Crystal record: PbSiS2Se2 (C2)

PbSiS2Se2 was built from GeSiS2Se2 (C2; itself made from GeSe2 by substitution) by replacing Ge by Pb.

How was it computed?
Structure relaxed by r2SCAN in our DFT code. Relaxed separately: the hybrid HSE06 (our DFT code).

Computing times, on virtual CPUs of a shared AMD EPYC server
Method | k-points | One run
r2SCAN (our DFT code) | 5×5×6 | 82 s on 1 CPU
GLLB-SC (GPAW) | 5×5×6 | not given
TASK (GPAW) | 5×5×6 | not given
DD-PBE0 (VASP) | 3×3×4 | not given
HSE06 (our DFT code) | 3×3×3 | 57 s on 1 CPU
One run is the wall time to compute the 6-atom cell from scratch, at fixed geometry with those k-points, plus any analysis of its bands, orbitals and charges, which differs between methods. One run of DD-PBE0 (VASP) leaves out the run for its permittivity. Semilocal runs correct the energies, forces and stresses of HSE06 (our DFT code) for a coarse k-mesh, and a single run's time leaves them out.

Spin-orbit coupling is left out of the properties listed below, though the crystal holds Pb. The formation energy's elemental references include the S8 molecule. For the thermal conductivity, force constants were fitted to randomly displaced supercells, with k-meshes of their own, for the phonons' Boltzmann equation with three-phonon, four-phonon and isotope scattering. The crystal is perfect, ordered and at its 0 K volume, and conduction and scattering by electrons are left out. With r2SCAN or PBEsol, half of about 90 measured crystals came within a fifth and nine in ten within a factor of 2, not counting the softest and most anharmonic, for which no value is given. A random alloy can conduct several times less than an ordered one, and tens of times less if its masses differ widely. A learned potential lacks long-range dipole forces, and is typically 10 to 25% from DFT. The HSE06 k-mesh is coarse, which can put its gap about 0.05 eV off.

Where are the atoms?
data_PbSiS2Se2
_symmetry_space_group_name_H-M 'C2'
_symmetry_Int_Tables_number 5
_cell_length_a 8.362
_cell_length_b 9.689
_cell_length_c 5.845
_cell_angle_alpha 90
_cell_angle_beta 133.46
_cell_angle_gamma 90
loop_
_atom_site_label
_atom_site_fract_x
_atom_site_fract_y
_atom_site_fract_z
Si1 0 0.005 0
S1 0.226 0.1127 0.4326
Pb1 0 0.2532 0.5
Se1 0.2913 0.3832 0.0469

What is known of its stability?
At 0 K, r2SCAN finds no imaginary vibration at the zone centre.

What does the calculation predict?
Property | r2SCAN | HSE06
Band gap (eV) | 0.73 | 1.52
Formation energy (eV/atom) | −0.398 | −0.344
Volume per atom (Å³) | 28.65 | 29.16
Mean lattice thermal conductivity at 300 K (W/(m K)) | 2.05 | n/a

In r2SCAN the gap is indirect; the valence edge is mainly Se p and S p; the conduction edge is mainly Se p, Pb s and S p. PBEsol in our DFT code disagrees on the mean lattice thermal conductivity at 300 K, giving 0.80 W/(m K). Local-orbital PBEsol in the program CP2K disagrees on the band gap, giving 0.06 eV.